Monoclinic Fe6ZnSi from first principles

The starting structure is that of Fe3Ga (Cmmm), with Ga replaced by equal parts of Zn and Si in one ordered arrangement.

Structure relaxed by PBE in the program VASP.

Computing times, on virtual CPUs of a shared server
Method | k-points | One run
PBE (VASP) | 16×5×8 | 4 min on 8 CPUs
One run is the wall time to compute the 8-atom cell from scratch, at fixed geometry with those k-points, plus any analysis of its bands, orbitals and charges, which differs between methods.

The density of states is a broadened average over interpolated bands, and can be 20% or more from the value at the Fermi level itself. The spins were started parallel, and another order may lie lower.

The crystal is monoclinic (P2/m). Its primitive cell in JSON:
{"lattice_angstrom": [[2.5176, 0.0, -0.0006], [0.0, 7.7442, 0.0], [-1.1392, 0.0, 4.8392]], "species": ["Si", "Fe", "Fe", "Fe", "Fe", "Fe", "Fe", "Zn"], "fractional": [[0.5, 0.0, 0.5], [0.259, 0.2474, 0.744], [0.0, 0.5, 0.0], [0.259, 0.7526, 0.744], [0.741, 0.2474, 0.256], [0.5, 0.5, 0.5], [0.741, 0.7526, 0.256], [0.0, 0.0, 0.0]]}

Formation energy (eV/atom): PBE gives −0.027
Spin moment per atom (μB): PBE gives 1.66
Volume per atom (Å³): PBE gives 11.79
Density of states at E_F (states/eV per atom): PBE gives 0.63

It has no band gap in PBE, and the states at the Fermi level are mainly Fe d. The machine-learned potential SevenNet-l3i5 has no result, as it relaxes the parent to another structure.